Relaxed structures: PbHfO3

The crystal structure of PbHfO3 at 4 GPa was changed from Pm-3m to P4mm or Pmmm. The composition was held, and the atoms and the lattice relaxed at 4 GPa within each structure's symmetry.

PbHfO3 (P4mm), at 4 GPa, relaxed in PBEsol (VASP):
{"group": "P4mm", "cell": {"a": 4.065, "c": 4.137}, "sites": [["Hf", "1b", 0.5, 0.5, 0.5545], ["O", "1b", 0.5, 0.5, 0.0324], ["O", "2c", 0, 0.5, 0.4942], ["Pb", "1a", 0, 0, 0.1148]]}
